Relaxed structures: TiPtS3Se

One point defect at a time was put into TiPtS3Se: S vacancy (site 1 of 3); Ti-on-Pt antisite. The perfect cell has 36 atoms. Its lattice was held, and the atoms relaxed.

TiPtS3Se (Cm), relaxed in r2SCAN+rVV10:
{"group": "Cm", "cell": {"a": 12.7, "b": 3.499, "c": 5.864, "beta": 113.89}, "sites": [["Pt", "2a", 0.0043, 0, 0.9807], ["S", "2a", 0.1071, 0, 0.4236], ["S", "2a", 0.134, 0.5, 0.9552], ["S", "2a", 0.3715, 0.5, 0.5453], ["Se", "2a", 0.3828, 0, 0.0495], ["Ti", "2a", 0.0004, 0.5, 0.5456]]}

A neutral S vacancy (site 1 of 3) in TiPtS3Se (Cm), 36-atom cell, relaxed in r2SCAN+D3(BJ):
35
Lattice="6.625 5.2421 0.1109 -6.625 5.2421 -0.1109 0.6683 -5.2421 10.1998" pbc="T T T"
S -2.064 6.962 1.041
S 4.561 5.27 1.152
Se 0.62 1.79 1.436
Se 0.62 5.2 1.436
Se 0.706 8.737 1.444
Ti -1.532 1.548 2.834
Ti 4.961 3.495 2.823
Ti -1.532 5.442 2.834
S -3.77 1.749 3.405
S -3.77 5.241 3.405
S 2.772 3.495 3.523
S -0.725 3.495 3.908
S -0.659 -0.083 4.144
S -0.659 7.073 4.144
Pt -2.947 3.495 4.908
Pt 3.663 1.754 5.02
Pt 3.663 5.235 5.02
S 1.604 -1.747 6.182
S 1.593 1.74 6.198
S 1.593 5.25 6.198
Se -2.28 1.744 6.513
Se 4.345 0.004 6.624
Se 4.341 3.495 6.644
Ti -4.589 1.802 7.836
Ti 2.036 -0.055 7.947
Ti 2.007 3.495 7.904
S -0.206 -3.467 8.611
S -0.206 -0.027 8.611
S -0.19 3.495 8.569
S 3.144 -1.747 9.137
S -3.675 0.004 9.148
S 2.95 1.744 9.259
Pt 0.694 -1.747 9.973
Pt 0.672 1.747 10.043
Pt 0.672 5.243 10.043

A neutral S vacancy (site 1 of 3) in TiPtS3Se (Cm), 36-atom cell, relaxed in rVV10:
35
Lattice="6.6374 5.3307 0.0508 -6.6374 5.3307 -0.0508 0.575 -5.3307 10.3175" pbc="T T T"
S 4.548 5.352 1.125
S -2.089 7.086 1.074
Se 0.621 1.826 1.47
Se 0.621 5.282 1.47
Se 0.73 8.884 1.48
Ti 4.941 3.554 2.822
Ti -1.57 1.563 2.892
Ti -1.57 5.544 2.892
S -3.834 1.776 3.446
S -3.834 5.332 3.446
S 2.723 3.554 3.505
S -0.754 3.554 3.945
S -0.672 -0.085 4.209
S -0.672 7.192 4.209
Pt 3.62 1.784 5.047
Pt -3.002 3.554 4.989
Pt 3.62 5.324 5.047
S 1.532 -1.777 6.245
S 1.519 1.774 6.26
S 1.519 5.334 6.26
Se -2.324 1.777 6.639
Se 4.313 0 6.69
Se 4.313 3.554 6.713
Ti 1.96 -0.053 8.032
Ti -4.678 1.83 7.981
Ti 1.937 3.554 7.993
S -0.288 3.554 8.64
S -0.312 -3.527 8.684
S -0.312 -0.027 8.684
S 3.084 -1.777 9.224
S -3.739 0.007 9.297
S 2.899 1.769 9.347
Pt 0.591 -1.777 10.082
Pt 0.584 1.777 10.155
Pt 0.584 5.331 10.155

A neutral S vacancy (site 1 of 3) in TiPtS3Se (Cm), 36-atom cell, relaxed in r2SCAN+rVV10:
35
Lattice="6.6731 5.2492 0.1261 -6.6731 5.2492 -0.1261 0.6962 -5.2492 10.217" pbc="T T T"
S -2.068 6.97 1.038
S 4.605 5.278 1.164
Se 0.622 1.791 1.437
Se 0.622 5.208 1.437
Se 0.703 8.749 1.446
Ti -1.537 1.55 2.835
Ti 5.001 3.499 2.838
Ti -1.537 5.449 2.835
S -3.777 1.752 3.406
S -3.777 5.247 3.406
S 2.811 3.499 3.538
S -0.73 3.499 3.913
S -0.666 -0.084 4.148
S -0.666 7.083 4.148
Pt -2.955 3.499 4.911
Pt 3.702 1.756 5.036
Pt 3.702 5.243 5.036
S 1.638 -1.75 6.195
S 1.627 1.741 6.21
S 1.627 5.258 6.21
Se -2.291 1.745 6.517
Se 4.382 0.004 6.643
Se 4.376 3.499 6.662
Ti -4.605 1.805 7.838
Ti 2.035 3.499 7.919
Ti 2.068 -0.055 7.964
S -0.176 -3.471 8.628
S -0.176 -0.028 8.628
S -0.164 3.499 8.586
S 3.178 -1.75 9.156
S -3.693 0.003 9.15
S 2.981 1.747 9.277
Pt 0.728 -1.75 9.99
Pt 0.701 1.749 10.06
Pt 0.701 5.25 10.06

A neutral Ti-on-Pt antisite in TiPtS3Se (Cm), 36-atom cell, relaxed in r2SCAN+D3(BJ):
36
Lattice="6.625 5.2421 0.1109 -6.625 5.2421 -0.1109 0.6683 -5.2421 10.1998" pbc="T T T"
S -2.017 3.495 0.984
S -2.058 7.009 1.012
S 4.567 5.223 1.123
Se 0.749 1.75 1.462
Se 0.749 5.239 1.462
Se 0.735 8.737 1.471
Ti -1.624 1.741 2.692
Ti -1.624 5.248 2.692
Ti 5.006 3.495 2.854
S -3.822 1.779 3.413
S -3.822 5.21 3.413
S 2.807 3.495 3.58
S -0.672 0.014 4.056
S -0.821 3.495 4.072
S -0.672 6.976 4.056
Pt 3.685 1.715 5.015
Pt 3.685 5.274 5.015
Ti -3.181 3.495 5.085
S 1.393 -1.747 6.211
S 1.599 1.742 6.178
S 1.599 5.247 6.178
Se -2.188 1.735 6.576
Se 4.358 3.495 6.597
Se 4.436 0.013 6.687
Ti -4.577 1.738 7.77
Ti 2.048 0.009 7.881
Ti 2.019 3.495 7.896
S -0.148 -3.5 8.605
S -0.148 0.005 8.605
S -0.178 3.495 8.595
S -3.656 0 9.117
S 2.996 -1.747 9.195
S 2.969 1.748 9.228
Pt 0.743 -1.747 10.045
Pt 0.705 1.751 10.065
Pt 0.705 5.239 10.065

A neutral Ti-on-Pt antisite in TiPtS3Se (Cm), 36-atom cell, relaxed in rVV10:
36
Lattice="6.6374 5.3307 0.0508 -6.6374 5.3307 -0.0508 0.575 -5.3307 10.3175" pbc="T T T"
S -2.041 3.554 1.022
S -2.083 7.122 1.045
S 4.554 5.316 1.096
Se 0.764 1.779 1.503
Se 0.764 5.328 1.503
Se 0.745 8.884 1.506
Ti -1.654 1.779 2.761
Ti 4.976 3.554 2.844
Ti -1.654 5.328 2.761
S -3.885 1.825 3.462
S -3.885 5.282 3.462
S 2.751 3.554 3.559
S -0.689 0.012 4.113
S -0.838 3.554 4.141
S -0.689 7.095 4.113
Pt 3.644 1.738 5.037
Pt 3.644 5.369 5.037
Ti -3.273 3.554 5.173
S 1.527 1.771 6.238
S 1.527 5.337 6.238
S 1.315 -1.777 6.261
Se 4.406 -0.008 6.739
Se -2.231 1.785 6.688
Se 4.327 3.554 6.658
Ti -4.663 1.76 7.918
Ti 1.975 0.017 7.969
Ti 1.945 3.554 7.979
S -0.249 -3.554 8.68
S -0.249 0 8.68
S -0.279 3.554 8.665
S 2.941 -1.777 9.274
S -3.718 -0.001 9.262
S 2.919 1.778 9.313
Pt 0.656 -1.777 10.163
Pt 0.616 1.778 10.177
Pt 0.616 5.329 10.177

A neutral Ti-on-Pt antisite in TiPtS3Se (Cm), 36-atom cell, relaxed in r2SCAN+rVV10:
36
Lattice="6.6731 5.2492 0.1261 -6.6731 5.2492 -0.1261 0.6962 -5.2492 10.217" pbc="T T T"
S -2.021 3.499 0.98
S -2.062 7.019 1.008
S 4.611 5.229 1.134
Se 0.748 1.752 1.462
Se 0.748 5.247 1.462
Se 0.734 8.749 1.473
Ti -1.63 1.743 2.691
Ti -1.63 5.256 2.691
Ti 5.048 3.499 2.869
S -3.831 1.779 3.412
S -3.831 5.22 3.412
S 2.846 3.499 3.596
S -0.678 0.014 4.059
S -0.827 3.499 4.072
S -0.678 6.985 4.059
Pt 3.725 1.719 5.032
Pt 3.725 5.28 5.032
Ti -3.19 3.499 5.087
S 1.426 -1.75 6.225
S 1.633 1.745 6.191
S 1.633 5.254 6.191
Se -2.199 1.735 6.58
Se 4.397 3.499 6.616
Se 4.474 0.014 6.706
Ti -4.593 1.74 7.773
Ti 2.08 0.009 7.899
Ti 2.051 3.499 7.913
S -0.12 -3.506 8.62
S -0.12 0.006 8.62
S -0.149 3.499 8.611
S -3.672 -0.001 9.123
S 3.028 -1.75 9.215
S 3.001 1.75 9.249
Pt 0.771 -1.75 10.062
Pt 0.734 1.753 10.082
Pt 0.734 5.245 10.082
